Relaxed structures: La2NiO4

In La2NiO4, every Ni atom was replaced by Cu, Pd or Pt. Each began in the structure of La2NiO4, and the atoms and the lattice relaxed within its symmetry.

La2NiO4 (Fmmm), spin-polarized, unstable to distortion according to a learned potential, relaxed in vdW-DF-cx (SIESTA):
{"group": "Fmmm", "cell": {"a": 5.408, "b": 5.418, "c": 12.521}, "sites": [["La", "8i", 0, 0, 0.3641], ["Ni", "4a", 0, 0, 0], ["O", "8e", 0.25, 0.25, 0], ["O", "8i", 0, 0, 0.1755]]}

La2CuO4 (I4/mmm), unstable to distortion according to a learned potential, relaxed in PBE (VASP):
{"group": "I4/mmm", "cell": {"a": 3.814, "c": 13.215}, "sites": [["Cu", "2a", 0, 0, 0], ["La", "4e", 0, 0, 0.361], ["O", "4c", 0, 0.5, 0], ["O", "4e", 0, 0, 0.1862]]}

La2CuO4 (I4/mmm), unstable to distortion according to a learned potential, relaxed in vdW-DF-cx (SIESTA):
{"group": "I4/mmm", "cell": {"a": 3.779, "c": 13.046}, "sites": [["Cu", "2a", 0, 0, 0], ["La", "4e", 0, 0, 0.362], ["O", "4c", 0, 0.5, 0], ["O", "4e", 0, 0, 0.183]]}

La2PdO4 (I4/mmm), unstable to distortion according to a learned potential, relaxed in PBE (VASP):
{"group": "I4/mmm", "cell": {"a": 3.999, "c": 13.119}, "sites": [["La", "4e", 0, 0, 0.3613], ["O", "4c", 0, 0.5, 0], ["O", "4e", 0, 0, 0.1934], ["Pd", "2a", 0, 0, 0]]}

La2PdO4 (started in I4/mmm), unstable to distortion according to a learned potential, relaxed in vdW-DF-cx (SIESTA):
{"group": "Fmmm", "cell": {"a": 5.582, "b": 5.584, "c": 13.013}, "sites": [["La", "8i", 0, 0, 0.3621], ["O", "8e", 0.25, 0.25, 0], ["O", "8i", 0, 0, 0.1899], ["Pd", "4a", 0, 0, 0]]}

La2PtO4 (I4/mmm), unstable to distortion according to a learned potential, relaxed in PBE (VASP):
{"group": "I4/mmm", "cell": {"a": 3.961, "c": 13.774}, "sites": [["La", "4e", 0, 0, 0.3575], ["O", "4c", 0, 0.5, 0], ["O", "4e", 0, 0, 0.1999], ["Pt", "2a", 0, 0, 0]]}

La2PtO4 (started in I4/mmm), unstable to distortion according to a learned potential, relaxed in vdW-DF-cx (SIESTA):
{"group": "Fmmm", "cell": {"a": 5.537, "b": 5.539, "c": 13.6}, "sites": [["La", "8i", 0, 0, 0.3589], ["O", "8e", 0.25, 0.25, 0], ["O", "8i", 0, 0, 0.1964], ["Pt", "4a", 0, 0, 0]]}

La2PdO4 (Fmmm), held on the lattice of La2NiO4, relaxed in PBE (VASP):
{"group": "Fmmm", "cell": {"a": 5.498, "b": 5.501, "c": 12.547}, "sites": [["La", "8i", 0, 0, 0.3626], ["O", "8e", 0.25, 0.25, 0], ["O", "8i", 0, 0, 0.1899], ["Pd", "4a", 0, 0, 0]]}

La2PdO4 (Fmmm), held on the lattice of La2NiO4, relaxed in vdW-DF-cx (SIESTA):
{"group": "Fmmm", "cell": {"a": 5.409, "b": 5.42, "c": 12.518}, "sites": [["La", "8i", 0, 0, 0.3625], ["O", "8e", 0.25, 0.25, 0], ["O", "8i", 0, 0, 0.1875], ["Pd", "4a", 0, 0, 0]]}
